Relaxed structures: Fe3C

In Fe3C, one C atom in 8 was replaced by B or N. All runs used one cell of 32 atoms, in which the atoms and the lattice relaxed.

Fe3C (R-3c), spin-polarized, relaxed in PBEsol (VASP):
{"group": "R-3c", "cell": {"a": 4.559, "c": 12.811}, "sites": [["C", "6b", 0, 0, 0], ["Fe", "18e", 0, 0.3192, 0.25]]}

B substituting for C in Fe3C (R-3c), 1 in 8, spin-polarized, relaxed in PBEsol (VASP):
{"group": "R-3", "cell": {"a": 9.134, "c": 12.849}, "sites": [["B", "3b", 0, 0, 0.5], ["C", "3a", 0, 0, 0], ["C", "9d", 0, 0.5, 0.5], ["C", "9e", 0, 0.5, 0], ["Fe", "18f", 0.0007, 0.8411, 0.7497], ["Fe", "18f", 0.0021, 0.6603, 0.2486], ["Fe", "18f", 0.0059, 0.8337, 0.0836], ["Fe", "18f", 0.0111, 0.18, 0.5857]]}

N substituting for C in Fe3C (R-3c), 1 in 8, spin-polarized, relaxed in PBEsol (VASP):
{"group": "R-3", "cell": {"a": 9.123, "c": 12.79}, "sites": [["C", "3a", 0, 0, 0], ["C", "9d", 0, 0.5, 0.5], ["C", "9e", 0, 0.5, 0], ["Fe", "18f", 0.0004, 0.1598, 0.2497], ["Fe", "18f", 0.0013, 0.3407, 0.749], ["Fe", "18f", 0.005, 0.1718, 0.5824], ["Fe", "18f", 0.0075, 0.8332, 0.0833], ["N", "3b", 0, 0, 0.5]]}
